Crystal record: DyCrSb3 (Pbcm)

The starting structure is Materials Project mp-1212865.

Method
VASP relaxed the atoms and the lattice in PBE, with PBE PAW potentials (Cr_pv, Sb, Dy_3), a 520 eV cutoff, Gaussian smearing of 0.1 eV and 2×4×5 k-points along the computed cell's own vectors. The spins are collinear and spin–orbit coupling is left out, so no moment has an orbital part. An atom's moment is the part within a sphere round it, so the atoms' moments needn't add up to the cell's. In a test, such moments on V to Ni lay typically 0.2 to 0.4 μB from measured ordered moments. In a test, a search of spin orders like the one below ended with antiparallel spins for three in four known antiferromagnets, and with parallel ones for seven in eight ferromagnets.

Computing times, on virtual CPUs of a shared Intel Xeon server
Method | k-points | Work | Runs | Total CPU time
PBE (VASP) | 2×4×5 | 1 cell of 20 atoms, relaxed | 5 | 4.2 h
A total includes any relaxation, mostly from another method's geometry, and further runs for band edges, spin states, other properties or references, whose cells and meshes can differ.

The 4f electrons of Dy are frozen in the core, as in Dy³⁺, so no computed moment includes theirs. By Hund's rules the free ion has 10 μB, from spin and orbit together, and a crystal's field can lower that. The PBE formation energy is against the pure elements, each relaxed by the same method, and has no fitted corrections. In a test on known compounds, such values lay typically 0.05 eV per atom from measured enthalpies, and over 0.18 in one case of ten. It doesn't show whether the crystal is stable against other compounds.

Results
Property | Method and value
Net spin moment of the 20-atom cell, without the 4f electrons of Dy | PBE gives 9.20 μB
Formation energy | PBE gives −0.418 eV/atom
Volume | PBE gives 23.95 Å³ per atom

In PBE the state given has parallel spins, and no gap or one of under 0.1 eV. Its spins started with sizes of 3 μB on Cr. The crystal was first relaxed from a start with parallel spins, and two other patterns of signs were then tried at that geometry. The first state is the one given. The nearest other had antiparallel spins that cancel, and lay 86 meV per atom of Cr above it. An order that wasn't tried may lie lower. The relaxation kept the symmetry of the atoms and their starting spins. Any distortions of under 0.02 Å were then averaged out.

Structure
The crystal is orthorhombic, Pbcm (No. 57), with a = 12.725 Å, b = 6.198 Å, c = 6.074 Å. These and the sites are of the conventional cell, and the computed one has 20 atoms.

Element | Site | Position | Spin moment in PBE, without the 4f electrons of Dy (μB)
Cr | 4c | 0.0974, 3/4, 0 | 2.48
Sb | 4c | 0.5024, 1/4, 0 | 0.00
Sb | 4d | 0.0639, 0.1023, 1/4 | −0.11
Sb | 4d | 0.2279, 0.4983, 1/4 | −0.07
Dy | 4d | 0.3101, 0.0057, 1/4 | −0.03